Relaxed structures: GeSi7

Biaxial strain was applied to GeSi7 in the (001) plane. Positive strain is tensile. The atoms and the rest of the lattice relaxed, so that the only stress is the imposed one.

GeSi7 (P-4m2), relaxed in r2SCAN (VASP):
{"group": "P-4m2", "cell": {"a": 3.867, "c": 10.913}, "sites": [["Ge", "1d", 0, 0, 0.5], ["Si", "1a", 0, 0, 0], ["Si", "2f", 0.5, 0.5, 0.2481], ["Si", "2g", 0, 0.5, 0.124], ["Si", "2g", 0, 0.5, 0.6285]]}

GeSi7 (P-4m2), relaxed in LDA (GPAW):
{"group": "P-4m2", "cell": {"a": 3.846, "c": 10.841}, "sites": [["Ge", "1d", 0, 0, 0.5], ["Si", "1a", 0, 0, 0], ["Si", "2f", 0.5, 0.5, 0.2479], ["Si", "2g", 0, 0.5, 0.1239], ["Si", "2g", 0, 0.5, 0.6287]]}

GeSi7 (P-4m2), +1.5% biaxial strain in the (001) plane, relaxed in r2SCAN (VASP):
{"group": "P-4m2", "cell": {"a": 3.926, "c": 10.792}, "sites": [["Ge", "1d", 0, 0, 0.5], ["Si", "1a", 0, 0, 0], ["Si", "2f", 0.5, 0.5, 0.248], ["Si", "2g", 0, 0.5, 0.124], ["Si", "2g", 0, 0.5, 0.6286]]}

GeSi7 (P-4m2), +1.5% biaxial strain in the (001) plane, relaxed in PBEsol (VASP):
{"group": "P-4m2", "cell": {"a": 3.924, "c": 10.765}, "sites": [["Ge", "1d", 0, 0, 0.5], ["Si", "1a", 0, 0, 0], ["Si", "2f", 0.5, 0.5, 0.2479], ["Si", "2g", 0, 0.5, 0.124], ["Si", "2g", 0, 0.5, 0.6287]]}

GeSi7 (P-4m2), +1.5% biaxial strain in the (001) plane, relaxed in LDA (GPAW):
{"group": "P-4m2", "cell": {"a": 3.903, "c": 10.708}, "sites": [["Ge", "1d", 0, 0, 0.5], ["Si", "1a", 0, 0, 0], ["Si", "2f", 0.5, 0.5, 0.2479], ["Si", "2g", 0, 0.5, 0.124], ["Si", "2g", 0, 0.5, 0.6288]]}

GeSi7 (P-4m2), +3% biaxial strain in the (001) plane, relaxed in r2SCAN (VASP):
{"group": "P-4m2", "cell": {"a": 3.984, "c": 10.672}, "sites": [["Ge", "1d", 0, 0, 0.5], ["Si", "1a", 0, 0, 0], ["Si", "2f", 0.5, 0.5, 0.2479], ["Si", "2g", 0, 0.5, 0.124], ["Si", "2g", 0, 0.5, 0.6288]]}

GeSi7 (P-4m2), +3% biaxial strain in the (001) plane, relaxed in PBEsol (VASP):
{"group": "P-4m2", "cell": {"a": 3.982, "c": 10.606}, "sites": [["Ge", "1d", 0, 0, 0.5], ["Si", "1a", 0, 0, 0], ["Si", "2f", 0.5, 0.5, 0.2479], ["Si", "2g", 0, 0.5, 0.1238], ["Si", "2g", 0, 0.5, 0.6289]]}

GeSi7 (P-4m2), +3% biaxial strain in the (001) plane, relaxed in LDA (GPAW):
{"group": "P-4m2", "cell": {"a": 3.961, "c": 10.549}, "sites": [["Ge", "1d", 0, 0, 0.5], ["Si", "1a", 0, 0, 0], ["Si", "2f", 0.5, 0.5, 0.2478], ["Si", "2g", 0, 0.5, 0.1238], ["Si", "2g", 0, 0.5, 0.629]]}

GeSi7 (P-4m2), +4.5% biaxial strain in the (001) plane, relaxed in r2SCAN (VASP):
{"group": "P-4m2", "cell": {"a": 4.042, "c": 10.527}, "sites": [["Ge", "1d", 0, 0, 0.5], ["Si", "1a", 0, 0, 0], ["Si", "2f", 0.5, 0.5, 0.2479], ["Si", "2g", 0, 0.5, 0.1239], ["Si", "2g", 0, 0.5, 0.6289]]}

GeSi7 (P-4m2), +4.5% biaxial strain in the (001) plane, relaxed in PBEsol (VASP):
{"group": "P-4m2", "cell": {"a": 4.04, "c": 10.469}, "sites": [["Ge", "1d", 0, 0, 0.5], ["Si", "1a", 0, 0, 0], ["Si", "2f", 0.5, 0.5, 0.2478], ["Si", "2g", 0, 0.5, 0.1238], ["Si", "2g", 0, 0.5, 0.629]]}

GeSi7 (P-4m2), +4.5% biaxial strain in the (001) plane, relaxed in LDA (GPAW):
{"group": "P-4m2", "cell": {"a": 4.019, "c": 10.41}, "sites": [["Ge", "1d", 0, 0, 0.5], ["Si", "1a", 0, 0, 0], ["Si", "2f", 0.5, 0.5, 0.2478], ["Si", "2g", 0, 0.5, 0.1238], ["Si", "2g", 0, 0.5, 0.6291]]}

GeSi7 (P-4m2), +4.5% biaxial strain in the (001) plane, other dimensions held, relaxed in r2SCAN (VASP):
{"group": "P-4m2", "cell": {"a": 4.042, "c": 10.913}, "sites": [["Ge", "1d", 0, 0, 0.5], ["Si", "1a", 0, 0, 0], ["Si", "2f", 0.5, 0.5, 0.2479], ["Si", "2g", 0, 0.5, 0.1239], ["Si", "2g", 0, 0.5, 0.6288]]}

GeSi7 (P-4m2), +4.5% biaxial strain in the (001) plane, other dimensions held, relaxed in PBEsol (VASP):
{"group": "P-4m2", "cell": {"a": 4.04, "c": 10.897}, "sites": [["Ge", "1d", 0, 0, 0.5], ["Si", "1a", 0, 0, 0], ["Si", "2f", 0.5, 0.5, 0.2478], ["Si", "2g", 0, 0.5, 0.1239], ["Si", "2g", 0, 0.5, 0.6289]]}

GeSi7 (P-4m2), +4.5% biaxial strain in the (001) plane, other dimensions held, relaxed in LDA (GPAW):
{"group": "P-4m2", "cell": {"a": 4.019, "c": 10.841}, "sites": [["Ge", "1d", 0, 0, 0.5], ["Si", "1a", 0, 0, 0], ["Si", "2f", 0.5, 0.5, 0.2478], ["Si", "2g", 0, 0.5, 0.1239], ["Si", "2g", 0, 0.5, 0.6289]]}
